Computed properties of CoZnAl (F-43m)

This crystal was built from PtInAl (F-43m; itself made from PtIn2 by substitution) by replacing In by Zn, then replacing Pt by Co.

Method
VASP relaxed the cell in PBEsol, with PBE PAW potentials (Al, Co, Zn), a 450 eV cutoff, Gaussian smearing of 0.1 eV. A copy was also relaxed with the machine-learned potential MACE-MPA-0 and rSCAN (GPAW).

Computing times, on virtual CPUs of a shared server
Method | k-points | One run
PBEsol (VASP) | 10×10×10 | not given
rSCAN (GPAW) | 10×10×10 | 59 s on 2 CPUs
MACE-MPA-0 | n/a | under 1 s on 1 CPU
One run is the wall time to compute the 3-atom cell from scratch, at fixed geometry with those k-points, plus any analysis of its bands, orbitals and charges, which differs between methods.

The density of states is a broadened average over interpolated bands, and can be 20% or more from the value at the Fermi level itself. The properties listed below are for a state with no moment on Co. The Fermi velocity is from interpolated bands, which at times puts it 10 to 20% too low.

Structure
The crystal is cubic (F-43m). Its primitive cell in extended XYZ format, in Å:
3
Lattice="0 2.7863 2.7863 2.7863 0 2.7863 2.7863 2.7863 0" pbc="T T T"
Al 4.179 4.179 4.179
Zn 1.393 1.393 1.393
Co 0 0 0

Properties
Property | PBEsol | MACE-MPA-0 | rSCAN
Formation energy (eV/atom) | −0.008 | −0.029 | 0.078
Volume per atom (Å³) | 14.42 | 15.03 | 14.53
Bulk modulus (GPa) | 121 | 109 | n/a
Density of states at E_F (states/eV per atom) | 0.54 | n/a | 0.53
Shear modulus (GPa) | 34 | 24 | n/a
Debye temperature from elasticity (K) | 334 | 282 | n/a
Highest phonon at Γ (cm⁻¹) | 302 | 268 | n/a
Mean Fermi velocity (10⁵ m/s) | 5.6 | n/a | 5.7

It has no band gap in PBEsol.

Stability
At 0 K, PBEsol finds no imaginary vibration at the zone centre.